Mg3B2CrO8 (Pc)

The starting structure is that of Mg3B2TiO8 (Pmc21), with Ti replaced by Cr.

Method
VASP relaxed the atoms and the lattice in PBE+U, with PBE PAW potentials (B, O, Mg, Cr_pv), a 520 eV cutoff, Gaussian smearing of 0.05 eV, U = 3.7 eV on Cr d and 7×3×3 k-points along the computed cell's own vectors. r2SCAN was run once at that geometry, with no U, from the same starting spins. Its potential for Cr has the 3p shell in the core. The spins are collinear and spin–orbit coupling is left out, so no moment has an orbital part. An atom's moment is the part within a sphere round it, so the atoms' moments needn't add up to the cell's. In a test, such moments on V to Ni lay typically 0.2 to 0.4 μB from measured ordered moments. In a test, a search of spin orders like the one below ended with antiparallel spins for three in four known antiferromagnets, and with parallel ones for seven in eight ferromagnets.

Computing times, on virtual CPUs of a shared server
Method | k-points | Work | Runs | Total CPU time
PBE+U (VASP) | 7×3×3 | 1 cell of 28 atoms, relaxed | 18 | 13 h
r2SCAN (VASP) | 7×3×3 | 1 cell of 28 atoms, fixed geometry | 1 | 72 min
A total includes any relaxation, mostly from another method's geometry, and further runs for band edges, spin states, other properties or references, whose cells and meshes can differ.

The PBE+U formation energy is against the pure elements, each relaxed by the same method but with no U on Cr. It includes the fitted corrections of Wang et al. (2021) that the Materials Project uses: −0.687 eV for each O and −1.999 eV for each Cr. In a test on known compounds, such values lay typically 0.05 eV per atom from measured enthalpies, and over 0.18 in one case of ten. It doesn't show whether the crystal is stable against other compounds.

Results
Net spin moment of the 28-atom cell: PBE+U gives 4.00 μB, r2SCAN gives 4.00 μB
Formation energy: PBE+U gives −2.822 eV/atom
Volume: PBE+U gives 9.75 Å³ per atom

In PBE+U the state given has parallel spins, and a gap at the computed k-points. Its spins started with sizes of 4 μB on Cr. The crystal was first relaxed from a start with parallel spins, and one other pattern of signs was then tried at that geometry. The first state was taken further. The other had antiparallel spins that cancel, and lay 22 meV per atom of Cr above it. An order that wasn't tried may lie lower. While the symmetry was kept, the lowest of these states had partly filled d levels and no gap. So it was relaxed again with no symmetry, which lets the d orbitals fill otherwise. That lowered it by 15 meV per atom, and gave the structure and values here. The orders weren't compared again. Any distortions of under 0.02 Å were then averaged out. The crystal started in the space group Pmc21 and ended in Pc. That change may belong to this one state at 0 K, and need not be seen in a sample.

Structure
The crystal is monoclinic (Pc). Its 28-atom cell in POSCAR format:
Mg3B2CrO8
1.0
3.0898 0 0.014
0 9.4501 0
0.0422 0 9.3518
B O Mg Cr
4 16 6 2
Direct
0.4976 0.3802 0.6643
0.4976 0.6193 0.1643
0.0031 0.1157 0.3283
0.0031 0.8838 0.8283
0.5016 0.5109 0.7411
0.5016 0.4886 0.2411
0.9961 0.9933 0.2486
0.9961 0.0062 0.7486
0.4935 0.3819 0.5198
0.4935 0.6176 0.0198
0.0021 0.1146 0.4722
0.0021 0.8849 0.9722
0.9956 0.6292 0.5064
0.9956 0.3703 0.0064
0.483 0.8564 0.5228
0.483 0.1431 0.0228
0.0107 0.7484 0.7558
0.0107 0.2511 0.2558
0.5007 0.7452 0.2406
0.5007 0.2543 0.7406
0.9976 0.5657 0.8963
0.9976 0.4338 0.3963
0.4997 0.934 0.1034
0.4997 0.0655 0.6034
0.9979 0.8138 0.3733
0.9979 0.1857 0.8733
0.5205 0.6904 0.6166
0.5205 0.3091 0.1166

Spin moments in μB, in the same order of atoms:
PBE+U: 0.00 0.00 0.00 0.00 −0.02 −0.02 0.00 0.00 −0.01 −0.01 −0.01 −0.01 −0.08 −0.08 −0.09 −0.09 −0.02 −0.02 −0.01 −0.01 0.00 0.00 0.00 0.00 0.00 0.00 2.23 2.23
r2SCAN: 0.00 0.00 0.00 0.00 −0.02 −0.02 0.00 0.00 −0.01 −0.01 −0.01 −0.01 −0.06 −0.06 −0.07 −0.07 −0.01 −0.01 −0.01 −0.01 0.00 0.00 0.00 0.00 0.00 0.00 2.14 2.14